Relaxed structures: KN3

Films of KN3 with (11-20) faces were cut to different thicknesses. Each has the bulk's composition, and bare surfaces. The in-plane lattice was held at the bulk's, and all atoms relaxed.

KN3 (R-3m), relaxed in PBEsol (GPAW):
{"group": "R-3m", "cell": {"a": 4.129, "c": 16.131}, "sites": [["K", "3a", 0, 0, 0], ["N", "3b", 0, 0, 0.5], ["N", "6c", 0, 0, 0.4268]]}

KN3 (R-3m), relaxed in optB88-vdW (SIESTA):
{"group": "R-3m", "cell": {"a": 4.132, "c": 16.383}, "sites": [["K", "3a", 0, 0, 0], ["N", "3b", 0, 0, 0.5], ["N", "6c", 0, 0, 0.4256]]}

The (11-20) surface of KN3 (R-3m), 4.1 Å film, relaxed in HSE06 (VASP):
8
Lattice="5.936 -0.0342 0 -2.9632 6.6839 0 0 0 15.0644" pbc="T T F"
N 2.968 -0.017 6.521
N 3.892 0.704 6.524
N -0.92 5.946 6.524
K -1.482 3.342 6.819
K 0 0 8.246
N 0.562 2.604 8.54
N 1.486 3.325 8.543
N 2.411 4.046 8.54

The (11-20) surface of KN3 (R-3m), 4.1 Å film, relaxed in PBEsol (GPAW):
8
Lattice="5.8817 0 0 -2.8984 6.5377 0 0 0 15.0644" pbc="T T F"
N 2.941 0 6.517
N 3.892 0.698 6.519
N -0.908 5.839 6.519
K -1.449 3.269 6.82
K 0 0 8.244
N 0.541 2.57 8.546
N 1.492 3.269 8.547
N 2.442 3.967 8.546

The (11-20) surface of KN3 (R-3m), 4.1 Å film, relaxed in r2SCAN (VASP):
8
Lattice="5.9337 0.0085 0 -2.9145 6.5741 0 0 0 15.0644" pbc="T T F"
N 2.967 0.004 6.55
N 3.925 0.692 6.55
N -0.906 5.891 6.55
K -1.457 3.287 6.75
K 0 0 8.315
N 0.551 2.604 8.514
N 1.51 3.291 8.514
N 2.468 3.979 8.514

The (11-20) surface of KN3 (R-3m), 4.1 Å film, relaxed in optB88-vdW (SIESTA):
8
Lattice="5.9597 0.0323 0 -2.901 6.5436 0 0 0 15.0644" pbc="T T F"
N 2.98 0.016 6.57
N 4.008 0.671 6.564
N -0.949 5.905 6.564
K -1.45 3.272 6.685
K 0 0 8.38
N 0.501 2.633 8.5
N 1.529 3.288 8.495
N 2.558 3.943 8.5

The (11-20) surface of KN3 (R-3m), 6.2 Å film, relaxed in HSE06 (VASP):
12
Lattice="5.936 -0.0342 0 -2.9632 6.6839 0 0 0 17.1289" pbc="T T F"
N 2.968 -0.017 6.567
N 3.917 0.673 6.568
K -1.482 3.342 6.565
N -0.945 5.977 6.568
K 0 0 8.564
N 0.43 2.816 8.564
N 1.486 3.325 8.564
N 2.543 3.833 8.564
N 2.968 -0.017 10.562
N 3.917 0.673 10.561
K -1.482 3.342 10.563
N -0.945 5.977 10.561

The (11-20) surface of KN3 (R-3m), 6.2 Å film, relaxed in PBEsol (GPAW):
12
Lattice="5.8817 0 0 -2.8984 6.5377 0 0 0 17.1289" pbc="T T F"
N 2.941 0 6.598
N 3.912 0.671 6.598
K -1.449 3.269 6.59
N -0.929 5.866 6.598
K 0 0 8.564
N 0.421 2.773 8.564
N 1.492 3.269 8.564
N 2.562 3.764 8.564
N 2.941 0 10.531
N 3.912 0.671 10.531
K -1.449 3.269 10.539
N -0.929 5.866 10.531

The (11-20) surface of KN3 (R-3m), 6.2 Å film, relaxed in r2SCAN (VASP):
12
Lattice="5.9337 0.0085 0 -2.9145 6.5741 0 0 0 17.1289" pbc="T T F"
N 2.967 0.004 6.614
N 3.939 0.675 6.612
K -1.457 3.287 6.569
N -0.919 5.907 6.612
K 0 0 8.564
N 0.441 2.791 8.564
N 1.51 3.291 8.564
N 2.579 3.791 8.564
N 2.967 0.004 10.515
N 3.939 0.675 10.516
N -0.919 5.907 10.516
K -1.457 3.287 10.56

The (11-20) surface of KN3 (R-3m), 6.2 Å film, relaxed in optB88-vdW (SIESTA):
12
Lattice="5.9597 0.0323 0 -2.901 6.5436 0 0 0 17.1289" pbc="T T F"
N 2.98 0.016 6.611
N 4.009 0.672 6.605
K -1.45 3.272 6.553
N -0.95 5.904 6.605
K 0 0 8.564
N 0.415 2.794 8.564
N 1.529 3.288 8.564
N 2.643 3.782 8.564
N 2.98 0.016 10.518
N 4.009 0.672 10.524
N -0.95 5.904 10.524
K -1.45 3.272 10.576

The (11-20) surface of KN3 (R-3m), 8.3 Å film, relaxed in HSE06 (VASP):
16
Lattice="5.936 -0.0342 0 -2.9632 6.6839 0 0 0 19.1933" pbc="T T F"
N 2.968 -0.017 6.494
N 3.919 0.67 6.496
N -0.946 5.979 6.496
K -1.482 3.342 6.613
K 0 0 8.416
N 0.424 2.827 8.591
N 1.486 3.325 8.591
N 2.549 3.823 8.591
N 2.968 -0.017 10.602
N 4.03 0.481 10.603
N -1.057 6.169 10.603
K -1.482 3.342 10.777
K 0 0 12.58
N 0.536 2.637 12.698
N 1.486 3.325 12.7
N 2.437 4.012 12.698

The (11-20) surface of KN3 (R-3m), 8.3 Å film, relaxed in PBEsol (GPAW):
16
Lattice="5.8817 0 0 -2.8984 6.5377 0 0 0 19.1933" pbc="T T F"
N 2.941 0 6.549
N 3.912 0.672 6.55
N -0.928 5.866 6.55
K -1.449 3.269 6.661
K 0 0 8.441
N 0.418 2.777 8.615
N 1.492 3.269 8.616
N 2.565 3.761 8.615
N 2.941 0 10.578
N 4.014 0.492 10.578
N -1.031 6.046 10.578
K -1.449 3.269 10.753
K 0 0 12.532
N 0.521 2.597 12.644
N 1.492 3.269 12.644
N 2.462 3.941 12.644

The (11-20) surface of KN3 (R-3m), 8.3 Å film, relaxed in r2SCAN (VASP):
16
Lattice="5.9337 0.0085 0 -2.9145 6.5741 0 0 0 19.1933" pbc="T T F"
N 2.967 0.004 6.579
N 3.94 0.673 6.577
K -1.457 3.287 6.602
N -0.921 5.91 6.577
K 0 0 8.475
N 0.435 2.802 8.578
N 1.51 3.291 8.58
N 2.584 3.781 8.578
N 2.967 0.004 10.613
N 4.041 0.494 10.615
N -1.022 6.089 10.615
K -1.457 3.287 10.718
K 0 0 12.591
N 0.537 2.623 12.616
N 1.51 3.291 12.615
N 2.483 3.96 12.616

The (11-20) surface of KN3 (R-3m), 8.3 Å film, relaxed in optB88-vdW (SIESTA):
16
Lattice="5.9597 0.0323 0 -2.901 6.5436 0 0 0 19.1933" pbc="T T F"
N 2.98 0.016 6.596
N 4.007 0.673 6.59
K -1.45 3.272 6.599
N -0.949 5.903 6.59
K 0 0 8.491
N 0.415 2.792 8.589
N 1.529 3.288 8.591
N 2.643 3.783 8.589
N 2.98 0.016 10.603
N 4.094 0.512 10.604
N -1.035 6.064 10.604
K -1.45 3.272 10.702
K 0 0 12.594
N 0.502 2.631 12.604
N 1.529 3.288 12.598
N 2.557 3.945 12.604
